IrRu2Cu2Al10 (P4mm)

IrRu2Cu2Al10 was built from IrRh2Cu2Al10 (P4mm; itself made from Al2Cu by substitution) by replacing Rh by Ru.

PBEsol: plane-wave DFT (VASP), gave the structure
PET-OMat-S: machine-learned potential, relaxed for itself

Computing times, on virtual CPUs of a shared server
Method | k-points | One run
PBEsol (VASP) | 7×7×2 | 2.5 min on 4 CPUs
rSCAN (VASP) | 7×7×2 | 20 min on 2 CPUs
PET-OMat-S | n/a | under 1 s on 1 CPU
One run is the wall time to compute the 15-atom cell from scratch, at fixed geometry with those k-points, plus any analysis of its bands, orbitals and charges, which differs between methods.

The density of states is a broadened average over interpolated bands, and can be 20% or more from the value at the Fermi level itself.

data_IrRu2Cu2Al10
_symmetry_space_group_name_H-M 'P4mm'
_symmetry_Int_Tables_number 99
_cell_length_a 4.275
_cell_length_b 4.275
_cell_length_c 13.555
_cell_angle_alpha 90
_cell_angle_beta 90
_cell_angle_gamma 90
loop_
_atom_site_label
_atom_site_fract_x
_atom_site_fract_y
_atom_site_fract_z
Al1 0 0.5 0.1012
Al2 0 0.5 0.2994
Al3 0 0.5 0.5027
Al4 0 0.5 0.6977
Al5 0 0.5 0.8992
Cu1 0 0 0.4017
Cu2 0 0 0.798
Ru1 0 0 0.2047
Ru2 0 0 0.6002
Ir1 0 0 0.995

At 0 K, PET-OMat-S finds it unstable, with imaginary vibration in a supercell of 60 atoms (down to 139i cm⁻¹).

Property | PBEsol | PET-OMat-S
Formation energy (eV/atom) | −0.346 | −0.346
Volume per atom (Å³) | 16.51 | 16.91
Bulk modulus (GPa) | n/a | 113
Density of states within 0.4 eV of E_F (states/eV per atom) | 0.37 | n/a

It has no band gap in PBEsol.